Relaxed structures: AlSb

Biaxial strain was applied to AlSb in the (001) plane. Positive strain is tensile. The atoms and the rest of the lattice relaxed, so that the only stress is the imposed one.

AlSb (F-43m), relaxed in PBE+SOC (VASP):
{"group": "F-43m", "cell": {"a": 6.234}, "sites": [["Al", "4a", 0, 0, 0], ["Sb", "4c", 0.25, 0.25, 0.25]]}

AlSb (F-43m), +0.5% biaxial strain in the (001) plane, relaxed in PBEsol (Quantum ESPRESSO):
{"group": "I-4m2", "cell": {"a": 4.374, "c": 6.124}, "sites": [["Al", "2a", 0, 0, 0], ["Sb", "2c", 0, 0.5, 0.25]]}

AlSb (F-43m), +0.5% biaxial strain in the (001) plane, relaxed in PBE+SOC (VASP):
{"group": "I-4m2", "cell": {"a": 4.43, "c": 6.204}, "sites": [["Al", "2a", 0, 0, 0], ["Sb", "2c", 0, 0.5, 0.25]]}

AlSb (F-43m), +1% biaxial strain in the (001) plane, relaxed in PBEsol (Quantum ESPRESSO):
{"group": "I-4m2", "cell": {"a": 4.396, "c": 6.093}, "sites": [["Al", "2a", 0, 0, 0], ["Sb", "2c", 0, 0.5, 0.25]]}

AlSb (F-43m), +1% biaxial strain in the (001) plane, relaxed in PBE+SOC (VASP):
{"group": "I-4m2", "cell": {"a": 4.452, "c": 6.175}, "sites": [["Al", "2a", 0, 0, 0], ["Sb", "2c", 0, 0.5, 0.25]]}

AlSb (F-43m), +1.5% biaxial strain in the (001) plane, relaxed in PBEsol (Quantum ESPRESSO):
{"group": "I-4m2", "cell": {"a": 4.418, "c": 6.06}, "sites": [["Al", "2a", 0, 0, 0], ["Sb", "2c", 0, 0.5, 0.25]]}

AlSb (F-43m), +1.5% biaxial strain in the (001) plane, relaxed in PBE+SOC (VASP):
{"group": "I-4m2", "cell": {"a": 4.474, "c": 6.145}, "sites": [["Al", "2a", 0, 0, 0], ["Sb", "2c", 0, 0.5, 0.25]]}

AlSb (F-43m), +1.5% biaxial strain in the (001) plane, other dimensions held, relaxed in PBEsol (Quantum ESPRESSO):
{"group": "I-4m2", "cell": {"a": 4.418, "c": 6.155}, "sites": [["Al", "2a", 0, 0, 0], ["Sb", "2c", 0, 0.5, 0.25]]}

AlSb (F-43m), +1.5% biaxial strain in the (001) plane, other dimensions held, relaxed in PBE+SOC (VASP):
{"group": "I-4m2", "cell": {"a": 4.474, "c": 6.234}, "sites": [["Al", "2a", 0, 0, 0], ["Sb", "2c", 0, 0.5, 0.25]]}
